Relaxed structures from a DFT study of interstitial Fe in BN (F-43m)

They can include metastable forms and reference structures, such as a clean host or a free molecule. Learned potentials proposed many of the starting structures, and made any amorphous part.

A periodic cell (B140FeN140, net moment 2 μB), relaxed in r2SCAN:
281
Lattice="0 -10.829 -7.2194 10.829 7.2194 0 7.2194 0 10.829" pbc="T T T"
N 0.898 -9.932 -6.316
N 2.742 -8.158 -6.326
N 9.921 -4.512 -6.308
B 1.843 -7.237 -5.453
B 3.622 -9.039 -5.416
B 5.411 -7.225 -5.411
B 7.21 -5.425 -5.408
B 9.008 -3.628 -5.403
B 10.788 -1.843 -5.396
N 2.704 -9.925 -4.512
N 0.883 -8.103 -4.528
N 4.513 -8.127 -4.509
N 2.711 -6.317 -4.513
N 6.313 -6.325 -4.507
N 4.509 -4.521 -4.506
N 8.112 -4.526 -4.502
N 6.294 -2.733 -4.502
N 9.914 -2.742 -4.475
B 1.793 -9.013 -3.619
B 3.609 -7.221 -3.609
B 7.219 -7.225 -3.607
B 1.831 -5.411 -3.584
B 5.413 -5.422 -3.604
B 9.022 -5.422 -3.603
B 3.617 -3.61 -3.602
B 7.213 -3.624 -3.599
B 10.823 -3.621 -3.595
B 5.408 -1.812 -3.6
B 9.02 -1.826 -3.582
B 10.844 0.042 -3.569
N 2.705 -8.12 -2.708
N 6.319 -8.127 -2.705
N 4.514 -6.321 -2.701
N 8.123 -6.324 -2.704
N 2.722 -4.507 -2.691
N 6.315 -4.52 -2.699
N 9.926 -4.523 -2.698
N 4.513 -2.71 -2.699
N 8.116 -2.719 -2.692
N 11.727 -2.702 -2.708
N 6.304 -0.907 -2.691
N 9.922 -0.896 -2.7
N 8.1 0.906 -2.681
N 11.765 0.914 -2.669
B 3.608 -9.024 -1.809
B 5.417 -7.225 -1.804
B 3.618 -5.415 -1.795
B 7.222 -5.42 -1.802
B 10.834 -5.418 -1.806
B 1.813 -3.604 -1.789
B 5.417 -3.612 -1.799
B 9.025 -3.616 -1.799
B 12.63 -3.603 -1.809
B 3.613 -1.807 -1.797
B 7.217 -1.807 -1.796
B 10.827 -1.8 -1.805
B 5.411 -0.005 -1.794
B 9.019 0.003 -1.798
B 12.646 0.005 -1.791
B 7.21 1.805 -1.789
B 10.835 1.821 -1.783
N 4.514 -8.125 -0.904
N 8.13 -8.129 -0.908
N 2.718 -6.316 -0.891
N 6.321 -6.322 -0.901
N 9.938 -6.322 -0.91
N 4.518 -4.513 -0.896
N 8.127 -4.515 -0.904
N 11.734 -4.51 -0.907
N 2.713 -2.706 -0.892
N 6.319 -2.706 -0.901
N 9.928 -2.707 -0.904
N 13.535 -2.705 -0.906
N 0.906 -0.9 -0.893
N 4.514 -0.907 -0.895
N 8.121 -0.902 -0.897
N 11.732 -0.9 -0.901
N 6.313 0.9 -0.892
N 9.925 0.908 -0.898
N 8.117 2.712 -0.89
N 11.738 2.717 -0.887
N 9.926 4.528 -0.881
B 5.416 -9.034 -0.009
B 3.613 -7.222 0
B 7.23 -7.226 -0.01
B 5.421 -5.414 -0.001
B 9.04 -5.415 -0.013
B 12.641 -5.412 -0.009
B 3.615 -3.609 0.006
B 7.226 -3.602 -0.008
B 10.833 -3.607 -0.006
B 14.437 -3.609 -0.004
B 1.807 -1.804 0.009
B 5.419 -1.806 0.003
B 9.027 -1.803 -0.001
B 12.632 -1.805 -0.004
B 3.615 -0.009 0.005
B 7.221 -0.001 0.005
B 10.827 0.002 -0.003
B 5.417 1.799 0.005
B 9.022 1.808 0.005
B 12.637 1.806 0.004
B 7.216 3.609 0.006
B 10.83 3.617 0.012
B 9.019 5.418 0.01
B 10.827 7.217 0.003
N 6.325 -8.138 0.887
N 4.517 -6.321 0.9
N 8.149 -6.318 0.878
N 11.749 -6.318 0.884
N 2.71 -4.512 0.905
N 6.327 -4.496 0.886
N 9.937 -4.51 0.892
N 13.537 -4.511 0.898
N 4.517 -2.705 0.906
N 8.128 -2.704 0.899
N 11.733 -2.707 0.897
N 15.34 -2.712 0.896
N 2.709 -0.904 0.909
N 6.321 -0.905 0.905
N 9.927 -0.901 0.9
N 13.535 -0.906 0.897
N 4.522 0.89 0.906
N 8.122 0.903 0.906
N 11.728 0.903 0.898
N 6.316 2.705 0.908
N 9.926 2.71 0.907
N 8.117 4.511 0.91
N 11.733 4.515 0.911
B 7.223 -9.056 1.778
B 5.428 -7.236 1.781
B 9.082 -7.225 1.753
B 7.247 -5.385 1.759
B 10.856 -5.416 1.781
B 5.425 -3.599 1.797
B 9.034 -3.604 1.799
B 12.635 -3.611 1.798
B 16.241 -3.622 1.798
B 3.611 -1.803 1.809
B 7.226 -1.803 1.803
B 10.831 -1.805 1.799
B 14.437 -1.811 1.796
B 1.802 0 1.808
B 5.42 -0.004 1.807
B 9.027 0.001 1.804
B 12.625 -0.004 1.792
B 7.22 1.803 1.808
B 10.829 1.805 1.804
B 14.433 1.798 1.794
B 9.023 3.609 1.809
B 12.634 3.611 1.808
B 10.827 5.416 1.811
N 8.175 -8.185 2.635
N 6.365 -6.301 2.597
N 6.314 -9.952 2.688
N 9.98 -6.316 2.659
N 4.504 -4.501 2.696
N 8.136 -4.501 2.702
N 11.739 -4.512 2.699
N 15.334 -4.52 2.706
N 6.323 -2.702 2.707
N 9.933 -2.704 2.703
N 13.532 -2.715 2.701
N 4.513 -0.901 2.709
N 8.127 -0.902 2.707
N 11.729 -0.906 2.701
N 15.339 -0.915 2.693
N 6.32 0.899 2.71
N 9.929 0.902 2.706
N 13.52 0.896 2.687
N 8.122 2.705 2.71
N 11.732 2.707 2.707
N 9.926 4.51 2.711
N 13.536 4.513 2.71
N 11.729 6.315 2.712
B 7.501 -7.136 3.369
B 9.047 -9.052 3.608
B 10.846 -7.23 3.597
B 5.377 -5.374 3.567
B 9.094 -5.395 3.58
B 12.628 -5.424 3.608
B 7.237 -3.586 3.619
B 10.841 -3.605 3.605
B 14.416 -3.637 3.61
B 16.215 -1.874 3.589
B 5.414 -1.799 3.611
B 9.035 -1.799 3.607
B 12.625 -1.817 3.603
B 3.606 0.003 3.609
B 7.223 -0.001 3.609
B 10.832 -0.001 3.605
B 14.395 -0.025 3.576
B 5.415 1.802 3.611
B 9.027 1.803 3.608
B 12.632 1.802 3.604
B 10.831 3.609 3.609
B 14.431 3.62 3.615
B 12.632 5.418 3.61
N 8.342 -6.39 4.359
N 11.73 -6.325 4.51
N 9.952 -4.494 4.509
N 13.519 -4.532 4.514
N 15.293 -2.761 4.51
N 4.497 -2.688 4.516
N 8.139 -2.695 4.516
N 11.733 -2.711 4.51
N 6.32 -0.903 4.513
N 9.935 -0.901 4.51
N 13.515 -0.927 4.507
N 4.512 0.902 4.511
N 8.126 0.899 4.511
N 11.735 0.899 4.508
N 15.232 0.856 4.493
N 9.931 2.703 4.51
N 13.536 2.706 4.51
N 11.734 4.511 4.51
N 13.531 6.324 4.511
N 6.303 -4.402 4.555
N 16.992 -1.123 4.584
Fe 6.455 -6.456 4.653
B 16 -0.283 5.327
B 10.83 -5.418 5.414
B 5.385 -3.565 5.436
B 9.056 -3.585 5.417
B 12.621 -3.628 5.417
B 14.388 -1.862 5.418
B 7.224 -1.799 5.419
B 10.838 -1.803 5.415
B 5.414 -0.001 5.412
B 9.031 -0.003 5.411
B 12.63 -0.007 5.415
B 7.223 1.799 5.412
B 10.835 1.801 5.41
B 14.418 1.793 5.426
B 9.031 3.604 5.411
B 12.638 3.61 5.409
B 14.43 5.426 5.413
B 7.136 -5.172 5.697
N 6.315 -2.685 6.339
N 9.944 -2.695 6.322
N 8.129 -0.905 6.316
N 11.735 -0.905 6.32
N 6.32 0.895 6.312
N 9.934 0.896 6.311
N 13.527 0.895 6.329
N 11.741 2.703 6.308
N 15.331 2.71 6.326
N 13.537 4.515 6.312
N 15.339 6.321 6.317
N 8.184 -4.439 6.37
N 15.269 -0.955 6.378
N 17.219 1.059 6.539
B 9.034 -1.798 7.226
B 7.223 -0.008 7.214
B 10.834 -0.003 7.22
B 14.414 -0.003 7.25
B 9.034 1.794 7.208
B 12.633 1.801 7.223
B 10.848 3.605 7.203
B 14.434 3.612 7.222
B 16.239 5.424 7.229
B 7.223 -3.559 7.276
B 16.222 1.834 7.289
N 8.131 -2.684 8.147
N 6.317 -0.904 8.123
N 9.934 -0.903 8.125
N 8.129 0.885 8.107
N 11.735 0.896 8.124
N 9.953 2.696 8.096
N 13.536 2.706 8.123
N 15.336 4.516 8.128
N 17.142 2.755 8.177
B 7.221 -1.792 9.042
B 9.03 -0.007 9.025
B 10.841 1.796 9.021
B 12.64 3.607 9.019
B 14.435 5.413 9.024
B 16.241 3.632 9.053
N 9.94 0.887 9.924
N 11.742 2.698 9.921
N 13.534 4.507 9.927

A periodic cell (B140FeN140, charge -2), relaxed in r2SCAN:
281
Lattice="0 -10.829 -7.2194 10.829 7.2194 0 7.2194 0 10.829" pbc="T T T"
N 0.902 -9.948 -6.326
N 2.748 -8.164 -6.336
N 9.919 -4.51 -6.309
B 1.879 -7.231 -5.455
B 3.615 -9.045 -5.416
B 5.404 -7.224 -5.411
B 7.206 -5.42 -5.409
B 9.003 -3.616 -5.408
B 10.793 -1.874 -5.404
N 2.732 -9.957 -4.506
N 4.513 -8.129 -4.508
N 2.726 -6.31 -4.511
N 6.31 -6.323 -4.506
N 4.513 -4.512 -4.507
N 8.107 -4.525 -4.503
N 6.299 -2.723 -4.506
N 9.907 -2.743 -4.476
N 1.007 -8.226 -4.442
B 1.822 -9.041 -3.593
B 3.608 -7.221 -3.605
B 7.214 -7.222 -3.606
B 1.805 -5.413 -3.613
B 5.409 -5.417 -3.604
B 9.018 -5.416 -3.604
B 3.611 -3.609 -3.605
B 7.214 -3.613 -3.603
B 10.823 -3.615 -3.592
B 5.412 -1.808 -3.606
B 9.023 -1.795 -3.61
B 10.817 0.068 -3.536
N 2.732 -8.124 -2.683
N 6.318 -8.125 -2.704
N 4.516 -6.317 -2.699
N 8.118 -6.322 -2.703
N 2.715 -4.505 -2.7
N 6.313 -4.516 -2.701
N 9.921 -4.524 -2.697
N 4.513 -2.707 -2.703
N 8.113 -2.709 -2.699
N 11.731 -2.725 -2.684
N 6.306 -0.905 -2.699
N 9.913 -0.893 -2.688
N 8.078 0.913 -2.668
N 11.765 0.926 -2.665
B 3.617 -9.022 -1.798
B 5.415 -7.22 -1.799
B 3.611 -5.411 -1.8
B 7.218 -5.416 -1.801
B 10.827 -5.417 -1.803
B 1.81 -3.604 -1.798
B 5.413 -3.61 -1.801
B 9.02 -3.608 -1.804
B 12.628 -3.612 -1.801
B 3.611 -1.806 -1.802
B 7.216 -1.804 -1.803
B 10.826 -1.799 -1.809
B 5.412 -0.004 -1.801
B 9.011 0.01 -1.801
B 12.648 0.008 -1.797
B 7.201 1.805 -1.787
B 10.829 1.831 -1.791
N 4.52 -8.123 -0.895
N 8.125 -8.127 -0.904
N 2.718 -6.311 -0.89
N 6.32 -6.318 -0.899
N 9.929 -6.322 -0.906
N 4.515 -4.51 -0.898
N 8.121 -4.513 -0.903
N 11.73 -4.515 -0.901
N 2.711 -2.704 -0.896
N 6.315 -2.705 -0.902
N 9.922 -2.704 -0.903
N 13.536 -2.708 -0.901
N 0.906 -0.905 -0.901
N 4.512 -0.907 -0.899
N 8.114 -0.898 -0.896
N 11.73 -0.897 -0.903
N 6.305 0.901 -0.889
N 9.921 0.913 -0.897
N 8.109 2.717 -0.886
N 11.735 2.724 -0.886
N 9.922 4.535 -0.878
B 5.418 -9.026 0.003
B 3.614 -7.216 0.004
B 7.224 -7.221 0.003
B 5.417 -5.412 0.004
B 9.029 -5.414 -0.003
B 12.636 -5.414 -0.009
B 3.612 -3.608 0.004
B 7.22 -3.604 -0.004
B 10.826 -3.606 -0.007
B 14.437 -3.609 -0.004
B 1.807 -1.802 0.004
B 5.415 -1.806 0.003
B 9.021 -1.8 -0.005
B 12.629 -1.801 -0.008
B 3.611 -0.005 0.001
B 7.215 -0.001 0.003
B 10.826 0.007 -0.007
B 5.409 1.798 0.004
B 9.019 1.812 0.002
B 12.637 1.812 0.003
B 7.211 3.611 0.007
B 10.828 3.622 0.009
B 9.018 5.425 0.011
N 6.323 -8.127 0.9
N 4.515 -6.314 0.903
N 8.133 -6.315 0.891
N 11.747 -6.318 0.882
N 2.709 -4.508 0.906
N 6.321 -4.499 0.89
N 9.932 -4.506 0.89
N 13.534 -4.511 0.897
N 4.514 -2.708 0.904
N 8.124 -2.698 0.894
N 11.728 -2.704 0.895
N 15.338 -2.713 0.893
N 2.712 -0.908 0.905
N 6.319 -0.906 0.906
N 9.924 -0.896 0.898
N 13.527 -0.902 0.891
N 4.521 0.887 0.906
N 8.118 0.905 0.906
N 11.727 0.909 0.899
N 6.311 2.705 0.908
N 9.922 2.713 0.908
N 8.113 4.513 0.91
N 11.731 4.518 0.91
B 7.224 -9.038 1.799
B 5.424 -7.22 1.806
B 9.053 -7.223 1.785
B 3.615 -5.412 1.808
B 7.228 -5.396 1.789
B 10.852 -5.417 1.778
B 5.418 -3.613 1.809
B 9.025 -3.599 1.795
B 12.632 -3.608 1.798
B 16.241 -3.626 1.791
B 3.612 -1.807 1.806
B 7.221 -1.808 1.805
B 10.828 -1.8 1.797
B 14.429 -1.805 1.79
B 1.806 -0.001 1.807
B 5.418 -0.007 1.806
B 9.023 0.001 1.803
B 12.628 0.003 1.794
B 7.215 1.805 1.808
B 10.827 1.809 1.802
B 9.019 3.613 1.808
B 12.635 3.614 1.807
B 10.825 5.422 1.81
N 9.989 -6.309 2.646
N 6.309 -9.968 2.669
N 8.146 -8.15 2.662
N 6.335 -6.292 2.668
N 4.518 -4.514 2.71
N 8.133 -4.482 2.683
N 11.738 -4.508 2.696
N 15.329 -4.521 2.704
N 6.32 -2.707 2.707
N 9.933 -2.697 2.699
N 13.526 -2.711 2.697
N 4.52 -0.911 2.709
N 8.123 -0.901 2.707
N 11.728 -0.899 2.701
N 15.316 -0.913 2.671
N 6.318 0.899 2.71
N 9.925 0.905 2.706
N 13.521 0.903 2.69
N 8.119 2.706 2.711
N 11.728 2.71 2.705
N 9.922 4.512 2.711
N 13.536 4.512 2.708
N 11.729 6.315 2.713
B 7.38 -7.089 3.477
B 9.021 -9.03 3.609
B 10.836 -7.227 3.59
B 5.441 -5.439 3.637
B 9.089 -5.367 3.57
B 12.622 -5.422 3.608
B 7.223 -3.611 3.618
B 10.842 -3.598 3.607
B 14.411 -3.634 3.61
B 16.203 -1.873 3.553
B 5.416 -1.809 3.609
B 9.027 -1.807 3.608
B 12.635 -1.804 3.604
B 3.616 -0.009 3.609
B 7.22 -0.003 3.611
B 10.831 0 3.606
B 14.422 -0.005 3.585
B 5.412 1.802 3.612
B 9.023 1.804 3.61
B 12.635 1.805 3.603
B 10.828 3.611 3.608
B 14.443 3.607 3.609
B 12.632 5.417 3.609
N 8.379 -6.335 4.294
N 11.728 -6.324 4.509
N 6.292 -4.469 4.528
N 9.963 -4.477 4.505
N 13.514 -4.531 4.512
N 15.281 -2.767 4.501
N 4.501 -2.694 4.511
N 8.128 -2.703 4.513
N 11.738 -2.7 4.508
N 16.941 -1.151 4.5
N 6.32 -0.905 4.513
N 9.93 -0.901 4.509
N 13.527 -0.908 4.504
N 4.519 0.897 4.516
N 8.123 0.901 4.512
N 11.732 0.902 4.507
N 15.299 0.887 4.483
N 9.927 2.706 4.51
N 13.533 2.708 4.506
N 11.729 4.51 4.511
N 13.534 6.315 4.514
Fe 7.109 -7.106 5.339
B 16.104 -0.173 5.267
B 10.829 -5.411 5.412
B 5.394 -3.593 5.419
B 9.035 -3.604 5.418
B 12.625 -3.617 5.417
B 7.221 -1.809 5.417
B 10.835 -1.803 5.415
B 14.417 -1.832 5.415
B 5.416 -0.003 5.415
B 9.028 -0.004 5.412
B 12.638 -0.003 5.411
B 7.22 1.801 5.416
B 10.833 1.801 5.41
B 14.439 1.798 5.412
B 9.024 3.606 5.416
B 12.636 3.609 5.409
B 14.433 5.419 5.41
B 7.076 -5.267 5.594
N 8.147 -4.46 6.345
N 6.313 -2.699 6.323
N 9.938 -2.697 6.32
N 8.127 -0.904 6.314
N 11.733 -0.902 6.317
N 15.293 -0.927 6.337
N 6.321 0.898 6.316
N 9.931 0.898 6.311
N 13.532 0.9 6.317
N 11.735 2.704 6.308
N 15.304 2.736 6.326
N 13.53 4.52 6.311
N 15.339 6.317 6.315
N 17.143 1.14 6.586
B 9.03 -1.804 7.223
B 7.223 -0.007 7.216
B 10.834 -0.002 7.218
B 14.433 -0.002 7.227
B 9.03 1.798 7.215
B 12.637 1.802 7.216
B 10.839 3.605 7.209
B 14.425 3.62 7.217
B 16.241 5.412 7.219
B 7.22 -3.586 7.25
B 16.179 1.857 7.293
N 8.128 -2.69 8.139
N 6.315 -0.911 8.114
N 9.932 -0.904 8.121
N 8.128 0.89 8.11
N 11.735 0.898 8.119
N 9.943 2.698 8.103
N 13.528 2.709 8.124
N 15.33 4.521 8.127
N 17.13 2.775 8.191
B 7.221 -1.798 9.033
B 9.029 -0.003 9.024
B 10.834 1.798 9.021
B 12.634 3.606 9.018
B 14.432 5.414 9.023
B 16.239 3.639 9.055
N 9.933 0.891 9.921
N 11.741 2.699 9.918
N 13.529 4.509 9.927
B 7.215 -0.002 10.823

A periodic cell (B140FeN140, charge -1, net moment 1 μB), relaxed in r2SCAN:
281
Lattice="0 -10.829 -7.2194 10.829 7.2194 0 7.2194 0 10.829" pbc="T T T"
N 0.869 -9.854 -6.252
N 2.708 -8.131 -6.324
N 9.815 -4.476 -6.205
B 3.606 -9.031 -5.415
B 1.807 -7.229 -5.424
B 5.415 -7.233 -5.416
B 7.203 -5.42 -5.395
B 8.965 -3.592 -5.354
B 10.812 -1.76 -5.374
N 2.699 -9.905 -4.486
N 0.895 -8.098 -4.489
N 4.516 -8.136 -4.515
N 2.721 -6.347 -4.538
N 6.315 -6.334 -4.507
N 4.538 -4.537 -4.538
N 8.085 -4.509 -4.473
N 6.329 -2.707 -4.526
N 9.902 -2.683 -4.479
B 1.799 -9.007 -3.592
B 3.619 -7.236 -3.616
B 7.219 -7.232 -3.603
B 1.825 -5.451 -3.647
B 5.425 -5.434 -3.612
B 9.002 -5.413 -3.587
B 3.65 -3.645 -3.649
B 7.206 -3.61 -3.594
B 10.811 -3.594 -3.589
B 9.012 -1.789 -3.591
B 10.825 0.016 -3.597
N 2.776 -4.617 -2.774
N 4.578 -2.734 -2.766
N 2.709 -8.118 -2.699
N 6.324 -8.14 -2.705
N 4.538 -6.352 -2.714
N 8.115 -6.324 -2.696
N 6.323 -4.529 -2.703
N 9.914 -4.506 -2.692
N 8.112 -2.702 -2.694
N 11.723 -2.696 -2.693
N 6.321 -0.9 -2.711
N 9.919 -0.89 -2.694
N 8.12 0.91 -2.703
N 11.735 0.904 -2.708
B 1.899 -3.738 -1.898
B 3.611 -9.023 -1.799
B 5.428 -7.238 -1.805
B 3.647 -5.453 -1.822
B 7.22 -5.425 -1.797
B 10.823 -5.41 -1.799
B 5.431 -3.634 -1.812
B 9.016 -3.605 -1.795
B 12.63 -3.603 -1.8
B 3.708 -1.864 -1.842
B 7.213 -1.802 -1.799
B 10.822 -1.794 -1.796
B 5.415 -0.002 -1.808
B 9.021 0.01 -1.797
B 12.636 0.007 -1.801
B 7.217 1.805 -1.8
B 10.835 1.816 -1.804
Fe 1.581 -1.698 -1.58
N 2.905 -2.904 -1.066
N 4.517 -8.126 -0.899
N 8.128 -8.124 -0.908
N 2.716 -6.321 -0.903
N 6.33 -6.336 -0.898
N 9.926 -6.316 -0.901
N 4.556 -4.56 -0.906
N 8.12 -4.514 -0.896
N 11.729 -4.508 -0.899
N 6.317 -2.712 -0.9
N 9.922 -2.703 -0.895
N 13.532 -2.702 -0.899
N 4.517 -0.915 -0.906
N 8.118 -0.899 -0.897
N 11.728 -0.896 -0.898
N 6.314 0.9 -0.901
N 9.925 0.908 -0.898
N 8.112 2.701 -0.896
N 11.746 2.707 -0.915
N 9.852 4.499 -0.852
N 0.543 -0.828 -0.543
B 5.417 -9.025 0.005
B 3.611 -7.217 0
B 7.225 -7.228 0
B 5.428 -5.43 -0.004
B 9.023 -5.416 0.002
B 12.635 -5.411 0.001
B 3.627 -3.627 -0.028
B 7.216 -3.611 0.004
B 10.827 -3.607 0.002
B 14.435 -3.602 0.003
B 5.409 -1.809 0.002
B 9.02 -1.801 0.004
B 12.63 -1.797 0.001
B 3.58 -0.017 -0.011
B 7.215 -0.001 0.003
B 10.827 0.008 0.002
B 5.409 1.795 0
B 9.021 1.806 0.005
B 12.637 1.814 -0.004
B 7.212 3.603 0.007
B 10.828 3.623 0.003
B 8.972 5.425 0.058
B 1.558 -1.606 0.241
N 6.317 -8.12 0.904
N 4.512 -6.316 0.902
N 8.124 -6.32 0.903
N 11.735 -6.316 0.9
N 2.702 -4.507 0.901
N 6.319 -4.514 0.905
N 9.927 -4.513 0.902
N 13.536 -4.507 0.904
N 4.505 -2.702 0.902
N 8.121 -2.707 0.905
N 11.73 -2.704 0.902
N 15.32 -2.684 0.907
N 6.315 -0.905 0.905
N 9.925 -0.9 0.904
N 13.528 -0.892 0.903
N 4.503 0.892 0.899
N 8.118 0.899 0.906
N 11.728 0.91 0.902
N 6.312 2.696 0.904
N 9.921 2.706 0.908
N 8.092 4.506 0.931
N 2.67 -0.854 0.96
N 11.68 4.501 0.98
B 7.215 -9.022 1.816
B 5.409 -7.212 1.804
B 9.026 -7.225 1.802
B 3.603 -5.404 1.799
B 7.219 -5.414 1.804
B 10.832 -5.418 1.8
B 5.408 -3.604 1.802
B 9.024 -3.611 1.804
B 12.635 -3.606 1.802
B 16.203 -3.565 1.824
B 3.588 -1.798 1.807
B 7.216 -1.806 1.807
B 10.829 -1.801 1.804
B 14.426 -1.785 1.804
B 1.781 0.045 1.849
B 5.406 -0.006 1.803
B 9.022 -0.001 1.807
B 12.628 0.013 1.802
B 7.216 1.797 1.807
B 10.825 1.809 1.807
B 9.013 3.605 1.817
B 12.622 3.613 1.815
B 10.769 5.428 1.861
N 6.254 -9.855 2.737
N 8.118 -8.122 2.705
N 6.314 -6.312 2.705
N 9.931 -6.324 2.699
N 4.507 -4.504 2.705
N 8.124 -4.515 2.704
N 11.737 -4.516 2.7
N 15.32 -4.497 2.726
N 6.315 -2.707 2.708
N 9.93 -2.709 2.703
N 13.534 -2.699 2.702
N 4.504 -0.901 2.711
N 8.122 -0.906 2.708
N 11.732 -0.897 2.702
N 15.32 -0.873 2.709
N 6.315 0.894 2.708
N 9.925 0.902 2.708
N 13.529 0.916 2.705
N 8.117 2.697 2.713
N 11.724 2.708 2.717
N 9.896 4.512 2.74
N 13.526 4.519 2.715
N 11.707 6.335 2.736
B 9.01 -9.024 3.61
B 7.214 -7.218 3.608
B 10.832 -7.228 3.603
B 5.411 -5.405 3.607
B 9.029 -5.425 3.599
B 12.638 -5.419 3.606
B 7.22 -3.611 3.608
B 10.839 -3.616 3.597
B 14.428 -3.598 3.618
B 5.412 -1.802 3.61
B 9.028 -1.808 3.608
B 12.64 -1.799 3.598
B 16.206 -1.759 3.621
B 3.606 0.005 3.617
B 7.219 -0.006 3.611
B 10.831 0.003 3.606
B 14.431 0.022 3.605
B 5.416 1.794 3.611
B 9.024 1.8 3.613
B 12.629 1.813 3.609
B 10.82 3.612 3.618
B 14.435 3.618 3.61
B 12.623 5.424 3.617
B 17.902 -3.464 3.756
N 8.123 -6.33 4.496
N 11.739 -6.33 4.502
N 6.316 -4.51 4.508
N 9.94 -4.53 4.489
N 13.537 -4.516 4.512
N 4.511 -2.702 4.514
N 8.127 -2.714 4.505
N 11.752 -2.712 4.487
N 15.317 -2.685 4.526
N 6.317 -0.905 4.513
N 9.936 -0.905 4.502
N 13.541 -0.889 4.499
N 17.128 -0.875 4.527
N 4.513 0.9 4.52
N 8.125 0.895 4.512
N 11.736 0.909 4.505
N 15.337 0.919 4.513
N 9.925 2.708 4.513
N 13.535 2.717 4.513
N 11.725 4.518 4.518
N 13.531 6.323 4.519
B 7.225 -5.426 5.399
B 10.842 -5.433 5.397
B 5.419 -3.601 5.419
B 9.042 -3.635 5.388
B 12.646 -3.616 5.402
B 7.222 -1.81 5.416
B 10.862 -1.814 5.382
B 14.434 -1.791 5.413
B 5.419 -0.003 5.422
B 9.032 -0.006 5.411
B 12.651 0.008 5.397
B 16.235 0.019 5.423
B 7.224 1.792 5.419
B 10.832 1.81 5.406
B 14.441 1.819 5.416
B 9.023 3.607 5.416
B 12.634 3.616 5.416
B 14.44 5.421 5.418
N 9.99 -2.736 6.246
N 8.132 -4.559 6.268
N 6.321 -2.702 6.321
N 8.129 -0.916 6.309
N 11.775 -0.9 6.273
N 15.334 -0.888 6.324
N 6.322 0.894 6.325
N 9.94 0.911 6.295
N 13.544 0.915 6.313
N 17.142 0.912 6.321
N 11.735 2.714 6.314
N 15.344 2.718 6.32
N 13.537 4.519 6.319
N 15.34 6.321 6.324
B 9.065 -1.864 7.119
B 7.251 -3.628 7.2
B 12.66 -1.811 7.191
B 7.232 -0.016 7.247
B 10.885 0.005 7.163
B 14.438 0.01 7.222
B 9.03 1.811 7.205
B 12.645 1.814 7.217
B 16.249 1.817 7.227
B 10.832 3.611 7.217
B 14.444 3.618 7.223
B 16.246 5.422 7.239
N 8.289 -2.904 7.922
N 10.056 -0.893 7.991
N 8.132 0.916 8.108
N 11.753 0.915 8.109
N 9.933 2.71 8.116
N 13.543 2.715 8.121
N 17.149 2.712 8.127
N 15.339 4.519 8.13
N 6.263 -0.856 8.156
B 9.158 0.065 8.889
B 10.844 1.813 9.019
B 12.64 3.611 9.023
B 16.236 3.609 9.036
B 14.437 5.421 9.032
B 6.981 -1.607 9.27
N 9.939 0.916 9.915
N 11.741 2.71 9.922
N 13.538 4.512 9.928
